Magnetic moments of DyFe4Sb12 (Im-3)

The starting structure is that of SrRu4Sb12 (Im-3), with Sr replaced by Dy, and Ru replaced by Fe.

Method
VASP relaxed the atoms and the lattice in PBE, with PBE PAW potentials (Fe_pv, Sb, Dy_3), a 520 eV cutoff, Gaussian smearing of 0.1 eV and 4×4×4 k-points along the computed cell's own vectors. The spins are collinear and spin–orbit coupling is left out, so no moment has an orbital part. An atom's moment is the part within a sphere round it, so the atoms' moments needn't add up to the cell's. In a test, a search of spin orders like the one below ended with antiparallel spins for three in four known antiferromagnets, and with parallel ones for seven in eight ferromagnets.

Computing times, on virtual CPUs of a shared server
Method | k-points | Work | Runs | Total CPU time
PBE (VASP) | 4×4×4 | 1 cell of 17 atoms, relaxed | 4 | 92 min
A total includes any relaxation, mostly from another method's geometry, and further runs for band edges, spin states, other properties or references, whose cells and meshes can differ.

The 4f electrons of Dy are frozen in the core, as in Dy³⁺, so no computed moment includes theirs. By Hund's rules the free ion has 10 μB, from spin and orbit together, and a crystal's field can lower that. The PBE formation energy is against the pure elements, each relaxed by the same method, and has no fitted corrections. In a test on known compounds, such values lay typically 0.05 eV per atom from measured enthalpies, and over 0.18 in one case of ten. It doesn't show whether the crystal is stable against other compounds.

Structure
The crystal is cubic, Im-3 (No. 204), with a = 9.166 Å. These and the sites are of the conventional cell, and the computed one has 17 atoms.

Element | Site | Position | Spin moment in PBE, without the 4f electrons of Dy (μB)
Fe | 8c | 1/4, 1/4, 1/4 | 0.35
Sb | 24g | 0, 0.3327, 0.1618 | −0.01
Dy | 2a | 0, 0, 0 | −0.09

Results
Property | Method and value
Net spin moment of the 17-atom cell, without the 4f electrons of Dy | PBE gives 0.97 μB
Formation energy | PBE gives −0.162 eV/atom
Volume | PBE gives 22.65 Å³ per atom

In PBE the state given has parallel spins, and no gap or one of under 0.1 eV. Its spins started with sizes of 3 μB on Fe. The crystal was first relaxed from a start with parallel spins, and two other patterns of signs were then tried at that geometry. The first state is the one given. The nearest other had antiparallel spins that cancel, and lay 9 meV per atom of Fe above it. So small a difference leaves the true order open. The relaxation kept the symmetry of the atoms and their starting spins. Any distortions of under 0.02 Å were then averaged out.